Relaxed structures: Ir2InB

A uniaxial stress strained Ir2InB along [010]. Positive strain is tensile. Indices refer to the conventional cell of the ordered crystal (Cmcm). The atoms and the rest of the lattice relaxed, so that the only stress is the imposed one.

Ir2InB (Cmcm), -1% uniaxial strain along [010], relaxed in r2SCAN (VASP):
{"group": "Cmcm", "cell": {"a": 2.936, "b": 12.977, "c": 5.782}, "sites": [["B", "4c", 0, 0.2817, 0.25], ["In", "4c", 0, 0.4953, 0.75], ["Ir", "8f", 0, 0.1561, 0.5036]]}

Ir2InB (Cmcm), -1% uniaxial strain along [010], relaxed in PBEsol (VASP):
{"group": "Cmcm", "cell": {"a": 2.913, "b": 12.939, "c": 5.756}, "sites": [["B", "4c", 0, 0.2816, 0.25], ["In", "4c", 0, 0.4958, 0.75], ["Ir", "8f", 0, 0.156, 0.5028]]}

Ir2InB (Cmcm), -0.5% uniaxial strain along [010], relaxed in r2SCAN (VASP):
{"group": "Cmcm", "cell": {"a": 2.93, "b": 13.042, "c": 5.777}, "sites": [["B", "4c", 0, 0.2815, 0.25], ["In", "4c", 0, 0.4954, 0.75], ["Ir", "8f", 0, 0.1563, 0.5035]]}

Ir2InB (Cmcm), -0.5% uniaxial strain along [010], relaxed in PBEsol (VASP):
{"group": "Cmcm", "cell": {"a": 2.907, "b": 13.004, "c": 5.75}, "sites": [["B", "4c", 0, 0.2814, 0.25], ["In", "4c", 0, 0.4959, 0.75], ["Ir", "8f", 0, 0.1561, 0.5026]]}

Ir2InB (Cmcm), +0.5% uniaxial strain along [010], relaxed in r2SCAN (VASP):
{"group": "Cmcm", "cell": {"a": 2.918, "b": 13.173, "c": 5.767}, "sites": [["B", "4c", 0, 0.281, 0.25], ["In", "4c", 0, 0.4954, 0.75], ["Ir", "8f", 0, 0.1566, 0.5032]]}

Ir2InB (Cmcm), +0.5% uniaxial strain along [010], relaxed in PBEsol (VASP):
{"group": "Cmcm", "cell": {"a": 2.895, "b": 13.135, "c": 5.74}, "sites": [["B", "4c", 0, 0.281, 0.25], ["In", "4c", 0, 0.496, 0.75], ["Ir", "8f", 0, 0.1565, 0.5023]]}

Ir2InB (Cmcm), +1% uniaxial strain along [010], relaxed in r2SCAN (VASP):
{"group": "Cmcm", "cell": {"a": 2.912, "b": 13.239, "c": 5.762}, "sites": [["B", "4c", 0, 0.2808, 0.25], ["In", "4c", 0, 0.4955, 0.75], ["Ir", "8f", 0, 0.1568, 0.5031]]}

Ir2InB (Cmcm), +1% uniaxial strain along [010], relaxed in PBEsol (VASP):
{"group": "Cmcm", "cell": {"a": 2.889, "b": 13.2, "c": 5.735}, "sites": [["B", "4c", 0, 0.2808, 0.25], ["In", "4c", 0, 0.496, 0.75], ["Ir", "8f", 0, 0.1566, 0.5021]]}

Ir2InB (Cmcm), +1% uniaxial strain along [010], other dimensions held, relaxed in r2SCAN (VASP):
{"group": "Cmcm", "cell": {"a": 2.924, "b": 13.239, "c": 5.772}, "sites": [["B", "4c", 0, 0.2809, 0.25], ["In", "4c", 0, 0.4953, 0.75], ["Ir", "8f", 0, 0.1569, 0.5033]]}

Ir2InB (Cmcm), +1% uniaxial strain along [010], other dimensions held, relaxed in PBEsol (VASP):
{"group": "Cmcm", "cell": {"a": 2.901, "b": 13.2, "c": 5.745}, "sites": [["B", "4c", 0, 0.2809, 0.25], ["In", "4c", 0, 0.4958, 0.75], ["Ir", "8f", 0, 0.1567, 0.5024]]}
